Tl2LiSbI6 (Fm-3m)

This crystal was modelled from Cs2LiSbI6 (Fm-3m) by replacing Cs by Tl.

How was it computed?
Our DFT code relaxed the cell in r2SCAN, with our DFT code's soft PAW datasets, plane waves to 500 eV, Gaussian smearing of 0.02 eV. That geometry also served for the hybrid HSE06 (our DFT code). A copy was also relaxed with PBEsol (VASP).

Computing times, on virtual CPUs of a shared Intel Xeon (Granite Rapids) server
Method | k-points | One run
r2SCAN (our DFT code) | 4×4×4 | 2 min on 1 CPU
r2SCAN (VASP) | 4×4×4 | not given
PBEsol (VASP) | 4×4×4 | not given
r2SCAN+SOC (our DFT code) | 4×4×4 | 4.3 min on 6 CPUs
HSE06 (our DFT code) | 2×2×2 | 1.9 min on 2 CPUs
One run is the wall time to compute the 10-atom cell from scratch, at fixed geometry with those k-points, plus any analysis of its bands, orbitals and charges, which differs between methods.

A machine-learned potential finds that this structure, once disturbed, distorts and gains at least 74 meV per atom. Spin-orbit coupling is left out of the properties listed below, though the crystal holds I and Tl. The formation energy's elemental references include the I2 molecule.

Where are the atoms?
data_Tl2LiSbI6
_symmetry_space_group_name_H-M 'Fm-3m'
_symmetry_Int_Tables_number 225
_cell_length_a 11.774
_cell_length_b 11.774
_cell_length_c 11.774
_cell_angle_alpha 90
_cell_angle_beta 90
_cell_angle_gamma 90
loop_
_atom_site_label
_atom_site_fract_x
_atom_site_fract_y
_atom_site_fract_z
Li1 0 0 0.5
Sb1 0 0 0
I1 0 0 0.2534
Tl1 0.25 0.25 0.25

What is known of its stability?
At 0 K, PBEsol finds it unstable, with imaginary vibration at the zone centre (down to 42i cm⁻¹).

What does the calculation predict?
Property | r2SCAN | HSE06 | PBEsol
Band gap (eV) | 1.99 | 2.27 | 1.66
Formation energy (eV/atom) | −0.783 | n/a | −0.696
Volume per atom (Å³) | 40.80 | n/a | 38.48
Harmonic-mean electron mass (m_e) | 0.381 | n/a | 0.353
Harmonic-mean hole mass (m_e) | 1.19 | n/a | 1.21
Long-wavelength refractive index | n/a | n/a | 2.55

In r2SCAN the gap is indirect; the valence edge is mainly I p; the conduction edge is mainly Sb p. Local-orbital LDA in the program SIESTA disagrees on the formation energy, giving −0.992 eV/atom.